Relaxed structures: Na2MgZnAs2

One point defect at a time was put into strained Na2MgZnAs2: Na vacancy; Na-on-Mg antisite; H interstitial. The perfect cell has 24 atoms. Its lattice was held, and the atoms relaxed.

Na2MgZnAs2 (P-4m2), under -2% of biaxial strain in the (001) plane, relaxed in PBEsol (VASP):
{"group": "P-4m2", "cell": {"a": 4.138, "c": 7.207}, "sites": [["As", "2g", 0, 0.5, 0.2208], ["Mg", "1b", 0.5, 0.5, 0], ["Na", "2g", 0, 0.5, 0.6413], ["Zn", "1a", 0, 0, 0]]}

A neutral Na vacancy in Na2MgZnAs2 (P-4m2), under -2% of biaxial strain in the (001) plane, 24-atom cell, relaxed in PBEsol (VASP):
23
Lattice="0 -8.2756 0 8.2756 0 0 -4.1378 -4.1378 7.207" pbc="T T T"
Zn -0.009 -8.276 0.033
Zn 4.147 -8.276 0.033
Mg 6.207 -6.239 0.05
Zn 0.037 -4.138 0.017
Zn 4.1 -4.138 0.017
Mg 6.207 -2.037 0.05
As 0.013 -6.199 1.591
As 4.124 -6.199 1.591
As 0.013 -2.077 1.591
As 4.124 -2.077 1.591
Na 2.069 -8.276 2.596
Na 2.069 -4.138 2.607
Na 6.207 -4.138 2.59
Na -0.072 -10.265 4.562
Na 4.21 -10.265 4.562
Na -0.072 -6.286 4.562
Na 4.21 -6.286 4.562
As -2.069 -8.276 5.591
As -2.069 -4.138 5.623
As 2.069 -4.138 5.619
As 2.069 -8.276 5.653
Mg -2.069 -10.325 7.197
Mg -2.069 -6.226 7.197

A neutral Na-on-Mg antisite in Na2MgZnAs2 (P-4m2), under -2% of biaxial strain in the (001) plane, 24-atom cell, relaxed in PBEsol (VASP):
{"group": "I-4m2", "cell": {"a": 8.276, "c": 14.414}, "sites": [["As", "8i", 0, 0.2489, 0.389], ["As", "8i", 0, 0.2585, 0.8873], ["Mg", "2b", 0, 0, 0.5], ["Mg", "4f", 0, 0.5, 0.0026], ["Na", "2a", 0, 0, 0], ["Na", "8i", 0, 0.2469, 0.1788], ["Na", "8i", 0, 0.2513, 0.6802], ["Zn", "8g", 0.2484, 0.2484, 0]]}

A neutral H interstitial in Na2MgZnAs2 (P-4m2), under -2% of biaxial strain in the (001) plane, 24-atom cell, relaxed in PBEsol (VASP):
25
Lattice="0 -8.2756 0 8.2756 0 0 -4.1378 -4.1378 7.207" pbc="T T T"
Mg 2.076 -6.241 0.004
Mg 6.224 -6.241 0.004
Zn 0.012 -4.169 0.003
Mg 2.116 -2.124 0.033
Mg 6.184 -2.124 0.033
Zn 0.012 -0.059 0.016
As 0.012 -6.229 1.594
As 4.15 -6.207 1.584
As 0.012 -2.121 1.594
As 4.15 -2.031 1.728
Na 2.016 -8.251 2.604
Na 6.284 -8.251 2.604
Na 2.107 -4.182 2.601
Na 6.193 -4.182 2.601
H 4.15 -9.027 2.875
Na 0.012 -10.418 4.601
Na 4.15 -6.314 4.599
Na 0.012 -6.232 4.636
Na 4.15 -10.408 4.7
As -2.069 -8.315 5.6
As 2.093 -8.315 5.6
As -2.056 -4.195 5.639
As 2.08 -4.195 5.639
Zn 0.012 -8.389 7.089
Zn 0.012 -4.133 7.194
